Computed properties of W2RuCu (Cmmm)

This crystal was derived from W2RuPt (Cmmm) by replacing Pt by Cu.

r2SCAN: meta-GGA DFT (our DFT code), gave the structure
HSE06: hybrid DFT (our DFT code), relaxed for itself

Computing times, on virtual CPUs of a shared Intel Xeon server
Method | k-points | One run
r2SCAN (our DFT code) | 8×8×13 | 67 s on 1 CPU
rSCAN (VASP) | 8×8×13 | not given
HSE06 (our DFT code) | 7×7×11 | 65 s on 4 CPUs
HISS (our DFT code) | 7×7×11 | 57 s on 4 CPUs
One run is the wall time to compute the 4-atom cell from scratch, at fixed geometry with those k-points, plus any analysis of its bands, orbitals and charges, which differs between methods.

The plasma energy is the unscreened one, from the bands' slopes on the Fermi surface, which was sampled on a fine grid of its own, and not on the k-mesh. It is not the plasmon's energy, which is shifted by transitions between bands. Among metals that have been measured, Drude fits to optical data mostly come within 10% of such values for simple and noble metals. They are up to about 40% lower for transition metals and their compounds, and lower still for strongly correlated ones. The mean over directions is a root mean square. Spin-orbit coupling can matter with W: in tests on metals with 5d elements, it lowered the plasma energy by 5% typically and 17% at most. The resistivity is only the part that phonons cause in a perfect, ordered crystal, by the Boltzmann equation with harmonic phonons and no thermal expansion. In tests, half of 74 compounds measured 1.1 to 2 times r2SCAN's value, or 1.2 to 2.1 times PBEsol's, in part from their defects. A quarter measured more, carbides often several times as much, and a few about a third less than was computed. Spin-orbit coupling is left out, and can matter with W: in tests with Ta, W, Re, Ir and Pt, leaving it out put the resistivity 4 to 36% low. The mean over directions is the inverse of the mean conductivity, and is near a polycrystal's value. HSE06 tends to make a metal's bands too wide and its moments too large, so a GGA is often nearer to measurement.

The crystal is orthorhombic (Cmmm). Its primitive cell in extended XYZ format, in Å:
4
Lattice="2.6878 -3.8659 0 2.6878 3.8659 0 0 0 2.7408" pbc="T T T"
Ru 2.688 0 1.37
W 1.344 1.933 0
W 1.344 -1.933 0
Cu 0 0 1.37

Property | r2SCAN | HSE06
Formation energy (eV/atom) | 0.216 | 0.260
Volume per atom (Å³) | 14.24 | 14.16
Resistivity from phonons at 300 K (mean over directions), in μΩ cm | 15.3 | n/a
Drude plasma energy (mean over directions), in eV | 5.90 | n/a

It has no band gap in r2SCAN, and the states at the Fermi level are mainly W d and Ru d. It has none in HSE06 or HISS either.

At 0 K, r2SCAN finds no imaginary vibration in a supercell of 180 atoms. In r2SCAN it is unstable against its elements.